Ti5SnIn2O2 (I4/mmm)

Ti5SnIn2O2 was modelled from Ti3InO (Pm-3m) by replacing 16.7% of the Ti by Sn in an ordered pattern.

Method
The geometry is from r2SCAN (our DFT code, 500 eV cutoff) under symmetry constraints. Values from the hybrid HSE06 (our DFT code), PBEsol (our DFT code) and BLYP+U (VASP; U = 4.2 eV on Ti d) follow a separate relaxation.

Computing times, on virtual CPUs of a shared AMD EPYC server
Method | k-points | One run
r2SCAN (our DFT code) | 8×8×8 | 75 s on 1 CPU
PBEsol (our DFT code) | 8×8×8 | 46 s on 1 CPU
BLYP+U (VASP) | 8×8×8 | not given
MGGAC (VASP) | 8×8×8 | not given
r2SCAN+D3(BJ) (our DFT code) | 8×8×8 | 50 s on 1 CPU
HSE06 (our DFT code) | 8×8×8 | 65 s on 12 CPUs
HISS (our DFT code) | 8×8×8 | 59 s on 12 CPUs
PBEsol+DMFT (w2dynamics) | 6×6×6 | not given
One run is the wall time to compute the 10-atom cell from scratch, at fixed geometry with those k-points, plus any analysis of its bands, orbitals and charges, which differs between methods. DMFT's k-points and times are for primitive cells, which can have fewer atoms, and one run covers its bands and all the iterations of its loop.

A machine-learned potential finds that this structure, once disturbed, distorts and gains at least 72 meV per atom. HSE06 tends to make a metal's bands too wide and its moments too large, so a GGA is often nearer to measurement. The density of states is a broadened average over interpolated bands, and can be 20% or more from the value at the Fermi level itself.

Structure
The crystal is tetragonal (I4/mmm). Its primitive cell in fractional coordinates:
a, b, c = 6.285, 5.802, 5.802 Å; α, β, γ = 90°, 62.51°, 62.51°
O 0.5921 0.2039 0.7039
O 0.4079 0.7961 0.2961
Sn 0 0.5 0
Ti 0 0 0.5
Ti 0.5 0 0
Ti 0.5 0.5 0.5
Ti 0.5 0 0.5
Ti 0.5 0.5 0
In 0 0 0
In 0 0.5 0.5

Properties
Property | Method and value
Formation energy (eV/atom) | r2SCAN gives −1.060, HSE06 gives −0.969, PBEsol gives −1.064
Volume per atom (Å³) | r2SCAN gives 16.03, HSE06 gives 15.90, PBEsol gives 15.61, BLYP+U gives 18.07
Density of states within 0.4 eV of E_F (states/eV per atom) | r2SCAN gives 0.79, HSE06 gives 0.56, PBEsol gives 0.83, BLYP+U gives 0.79

It has no band gap in r2SCAN, and the states at the Fermi level are mainly Ti d. It has none in HSE06 or HISS either. Dynamical mean-field theory (PBEsol+DMFT in w2dynamics; U = 4.6 eV and J = 0.57 eV on Ti d; a static U of 8 eV on O p) describes the paramagnet at 600 K. Such results depend on U and J, and some true Mott insulators stay metals. The paramagnet is a Fermi liquid. It has a mass enhancement of 1.4 and no large unscreened d moment.

Stability
At 0 K, r2SCAN finds it unstable, with imaginary vibration at the zone centre (down to 86i cm⁻¹).